Zn2GePbAs4 (I-42m)

This crystal was modelled from Zn2GeSiAs4 (I-42m) by replacing Si by Pb.

VASP relaxed the cell in r2SCAN, with PBE PAW potentials (Zn, Ge_d, As, Pb_d), a 500 eV cutoff, Gaussian smearing of 0.1 eV. A copy was also relaxed with PBEsol (VASP) and the machine-learned potential MACE-MPA-0.

Computing times, on virtual CPUs of a shared AMD EPYC server
Method | k-points | One run
r2SCAN (VASP) | 9×9×9 | not given
r2SCAN (GPAW) | 9×9×9 | 5.9 min on 8 CPUs
PBEsol (VASP) | 9×9×9 | not given
LAK (VASP) | 9×9×9 | not given
mBEEF (VASP) | 9×9×9 | not given
HSE06 (VASP) | 5×5×5 | not given
MACE-MPA-0 | n/a | under 1 s on 1 CPU
One run is the wall time to compute the 8-atom cell from scratch, at fixed geometry with those k-points, plus any analysis of its bands, orbitals and charges, which differs between methods.

The density of states is a broadened average over interpolated bands, and can be 20% or more from the value at the Fermi level itself.

{"space_group": "I-42m (No. 121)", "abc_angstrom": [5.843, 5.843, 11.478], "angles": [90, 90, 90], "sites": [["Pb", "2b", 0, 0, 0.5], ["Zn", "4d", 0, 0.5, 0.25], ["Ge", "2a", 0, 0, 0], ["As", "8i", 0.229, 0.229, 0.1357]]}

At 0 K, MACE-MPA-0 finds no imaginary vibration in a supercell of 64 atoms.

Method | Formation energy (eV/atom) | Volume per atom (Å³) | Bulk modulus (GPa) | Density of states at E_F (states/eV per atom)
r2SCAN | −0.176 | 24.49 | n/a | 0.06
PBEsol | −0.052 | 24.28 | n/a | 0.09
MACE-MPA-0 | −0.081 | 25.39 | 55 | n/a

It has no band gap in r2SCAN, and the states at the Fermi level are mainly As p.